Relaxed structures: NbRhCoGa

One point defect at a time was put into NbRhCoGa: Ga vacancy; Co-on-Nb antisite; Nb-on-Rh antisite. The perfect cell has 32 atoms. Its lattice was held, and the atoms relaxed.

A neutral Ga vacancy in NbRhCoGa (I-4m2), 32-atom cell, relaxed in r2SCAN:
{"group": "I-4m2", "cell": {"a": 7.856, "c": 14.295}, "sites": [["Co", "8i", 0, 0.2492, 0.37], ["Co", "8i", 0, 0.2521, 0.8772], ["Ga", "2a", 0, 0, 0], ["Ga", "4f", 0, 0.5, 0.5026], ["Ga", "8h", 0.2489, 0.2511, 0.25], ["Nb", "2c", 0, 0.5, 0.25], ["Nb", "2d", 0, 0.5, 0.75], ["Nb", "4e", 0, 0, 0.2439], ["Nb", "8g", 0.233, 0.233, 0.5], ["Rh", "8i", 0, 0.2441, 0.6278], ["Rh", "8i", 0, 0.2518, 0.12]]}

A neutral Ga vacancy in NbRhCoGa (I-4m2), 32-atom cell, relaxed in PBEsol:
{"group": "I-4m2", "cell": {"a": 7.802, "c": 14.285}, "sites": [["Co", "8i", 0, 0.2491, 0.3703], ["Co", "8i", 0, 0.2521, 0.8771], ["Ga", "2a", 0, 0, 0], ["Ga", "4f", 0, 0.5, 0.5029], ["Ga", "8h", 0.2489, 0.2511, 0.25], ["Nb", "2c", 0, 0.5, 0.25], ["Nb", "2d", 0, 0.5, 0.75], ["Nb", "4e", 0, 0, 0.2437], ["Nb", "8g", 0.2329, 0.2329, 0.5], ["Rh", "8i", 0, 0.2434, 0.6275], ["Rh", "8i", 0, 0.2519, 0.1199]]}

A neutral Co-on-Nb antisite in NbRhCoGa (I-4m2), 32-atom cell, relaxed in r2SCAN:
{"group": "I-4m2", "cell": {"a": 7.856, "c": 14.295}, "sites": [["Co", "2a", 0, 0, 0], ["Co", "8i", 0, 0.2442, 0.1247], ["Co", "8i", 0, 0.2484, 0.6239], ["Ga", "2c", 0, 0.5, 0.25], ["Ga", "2d", 0, 0.5, 0.75], ["Ga", "4e", 0, 0, 0.2532], ["Ga", "8g", 0.2384, 0.2384, 0], ["Nb", "2b", 0, 0, 0.5], ["Nb", "4f", 0, 0.5, 0.503], ["Nb", "8h", 0.2489, 0.2511, 0.25], ["Rh", "8i", 0, 0.2432, 0.8748], ["Rh", "8i", 0, 0.2505, 0.378]]}

A neutral Co-on-Nb antisite in NbRhCoGa (I-4m2), 32-atom cell, relaxed in PBEsol:
{"group": "I-4m2", "cell": {"a": 7.802, "c": 14.285}, "sites": [["Co", "2a", 0, 0, 0], ["Co", "8i", 0, 0.2443, 0.1247], ["Co", "8i", 0, 0.2487, 0.6236], ["Ga", "2c", 0, 0.5, 0.25], ["Ga", "2d", 0, 0.5, 0.75], ["Ga", "4e", 0, 0, 0.2535], ["Ga", "8g", 0.2385, 0.2385, 0], ["Nb", "2b", 0, 0, 0.5], ["Nb", "4f", 0, 0.5, 0.5031], ["Nb", "8h", 0.2491, 0.2509, 0.25], ["Rh", "8i", 0, 0.2424, 0.875], ["Rh", "8i", 0, 0.2507, 0.378]]}

A neutral Nb-on-Rh antisite in NbRhCoGa (I-4m2), 32-atom cell, relaxed in r2SCAN:
{"group": "I-4m2", "cell": {"a": 7.856, "c": 14.295}, "sites": [["Co", "2a", 0, 0, 0], ["Co", "2b", 0, 0, 0.5], ["Co", "4f", 0, 0.5, 0.5051], ["Co", "8h", 0.2463, 0.2537, 0.25], ["Ga", "8i", 0, 0.2484, 0.623], ["Ga", "8i", 0, 0.2527, 0.1249], ["Nb", "2d", 0, 0.5, 0.75], ["Nb", "8i", 0, 0.2434, 0.8768], ["Nb", "8i", 0, 0.252, 0.3753], ["Rh", "2c", 0, 0.5, 0.25], ["Rh", "4e", 0, 0, 0.2511], ["Rh", "8g", 0.2496, 0.2496, 0.5]]}

A neutral Nb-on-Rh antisite in NbRhCoGa (I-4m2), 32-atom cell, relaxed in PBEsol:
{"group": "I-4m2", "cell": {"a": 7.802, "c": 14.285}, "sites": [["Co", "2a", 0, 0, 0], ["Co", "2b", 0, 0, 0.5], ["Co", "4f", 0, 0.5, 0.5031], ["Co", "8h", 0.2476, 0.2524, 0.25], ["Ga", "8i", 0, 0.2481, 0.6227], ["Ga", "8i", 0, 0.2523, 0.125], ["Nb", "2d", 0, 0.5, 0.75], ["Nb", "8i", 0, 0.2449, 0.8774], ["Nb", "8i", 0, 0.2517, 0.3749], ["Rh", "2c", 0, 0.5, 0.25], ["Rh", "4e", 0, 0, 0.2506], ["Rh", "8g", 0.2496, 0.2496, 0.5]]}
